Relaxed structures: TiS3

In TiS3, one Ti atom in 8 was replaced by Sr or Rh. All runs used one cell of 32 atoms, in which the atoms and the lattice relaxed.

Sr substituting for Ti in TiS3 (P21/m), 1 in 8, relaxed in r2SCAN+D3(BJ) (VASP):
32
Lattice="-5.006 6.9737 -0.0184 -5.006 -6.9737 -0.0184 3.8554 0 9.0254" pbc="T T T"
S -5.347 -1.92 1.421
S -3.327 -1.896 1.379
S -8.333 0.152 1.361
S -0.341 0.176 1.44
S -3.343 1.141 1.637
S -3.343 4.089 1.637
S -5.325 1.128 1.663
S -5.325 4.102 1.663
Sr -4.296 -4.359 2.688
Ti 0.681 -0.905 3.333
Ti -4.325 -0.838 3.315
Ti -4.323 2.615 3.408
S -6.834 -0.869 4.091
S -1.828 -0.875 4.11
S -1.91 2.615 4.133
S -1.723 -4.359 4.167
S -4.323 -2.508 4.949
S 0.683 0.765 4.967
S -4.329 0.869 5.044
S -4.329 4.361 5.044
Ti -1.828 -2.602 5.885
Ti -6.834 0.858 5.866
Ti -1.832 0.872 5.867
Ti -1.832 4.358 5.867
S -2.877 -4.359 7.321
S -5.813 -0.914 7.307
S -0.807 -0.829 7.325
S -0.807 2.615 7.332
S -2.829 -0.881 7.368
S 2.177 -0.862 7.386
S -2.832 2.615 7.388
S -0.854 -4.359 7.453

Sr substituting for Ti in TiS3 (P21/m), 1 in 8, relaxed in rev-vdW-DF2 (VASP):
32
Lattice="-4.9987 6.9615 -0.0256 -4.9987 -6.9615 -0.0256 3.8626 0 9.0382" pbc="T T T"
S -8.296 0.164 1.333
S -5.342 -1.925 1.401
S -3.298 -1.904 1.359
S -0.343 0.184 1.426
S -3.314 1.121 1.639
S -3.314 4.1 1.639
S -5.321 1.11 1.664
S -5.321 4.111 1.664
Sr -4.281 -4.351 2.694
Ti 0.689 -0.917 3.322
Ti -4.309 -0.824 3.296
Ti -4.308 2.611 3.399
S -6.816 -0.868 4.078
S -1.817 -0.873 4.103
S -1.896 2.611 4.127
S -1.715 -4.351 4.161
S -4.311 -2.496 4.953
S 0.688 0.755 4.978
S -4.316 0.873 5.05
S -4.316 4.348 5.05
Ti -1.82 -2.597 5.893
Ti -6.818 0.857 5.868
Ti -1.825 0.871 5.876
Ti -1.825 4.35 5.876
S -2.887 -4.351 7.323
S -5.785 -0.912 7.307
S -0.786 -0.828 7.332
S -0.793 2.611 7.349
S -2.836 -0.88 7.374
S 2.162 -0.86 7.4
S -2.845 2.611 7.391
S -0.838 -4.351 7.466

Rh substituting for Ti in TiS3 (P21/m), 1 in 8, relaxed in r2SCAN+D3(BJ) (VASP):
32
Lattice="-5.0109 6.7504 -0.0166 -5.0109 -6.7504 -0.0166 3.8644 0 8.8005" pbc="T T T"
S -5.36 -2.373 1.405
S -0.349 0.685 1.422
S -3.374 -2.569 1.519
S -3.329 0.834 1.527
S -8.385 0.881 1.503
S -3.329 4.228 1.527
S -5.343 0.875 1.552
S -5.343 4.188 1.552
Ti -4.334 -0.893 3.05
Rh -3.821 -4.219 3.141
Ti 0.677 -0.795 3.066
Ti -4.292 2.531 3.09
S -6.862 -0.842 3.926
S -1.851 -0.845 3.942
S -1.937 2.531 3.94
S -1.742 -4.219 4.031
S -4.319 -2.569 4.815
S -4.364 0.818 4.835
S 0.692 0.881 4.832
S -4.364 4.245 4.835
Ti -1.893 0.881 5.693
Ti -1.893 4.182 5.693
Ti -1.844 -2.5 5.767
Ti -6.855 0.813 5.75
S -5.815 -0.896 7.166
S -0.804 -0.792 7.183
S -0.866 2.531 7.194
S -2.852 -4.219 7.252
S -0.828 -4.219 7.253
S 2.181 -0.874 7.291
S -2.83 -0.814 7.274
S -2.891 2.531 7.254

Rh substituting for Ti in TiS3 (P21/m), 1 in 8, relaxed in rev-vdW-DF2 (VASP):
32
Lattice="-5.0046 6.728 -0.0165 -5.0046 -6.728 -0.0165 3.8591 0 8.8154" pbc="T T T"
S -5.373 -2.392 1.408
S -0.368 0.71 1.424
S -3.355 -2.555 1.498
S -3.312 0.833 1.529
S -8.36 0.873 1.481
S -3.312 4.213 1.529
S -5.353 0.863 1.554
S -5.353 4.183 1.554
Ti -4.328 -0.899 3.047
Rh -3.82 -4.205 3.128
Ti 0.676 -0.783 3.064
Ti -4.293 2.523 3.089
S -6.855 -0.84 3.924
S -1.85 -0.842 3.94
S -1.934 2.523 3.942
S -1.73 -4.205 4.036
S -4.315 -2.562 4.834
S -4.359 0.813 4.85
S -4.359 4.233 4.85
S 0.69 0.88 4.851
Ti -1.89 0.879 5.711
Ti -1.89 4.167 5.711
Ti -1.84 -2.493 5.783
Ti -6.844 0.811 5.767
S -5.789 -0.893 7.182
S -0.784 -0.789 7.199
S -0.849 2.523 7.216
S -2.862 -4.205 7.268
S -0.808 -4.205 7.271
S 2.165 -0.871 7.312
S -2.839 -0.811 7.295
S -2.904 2.523 7.273
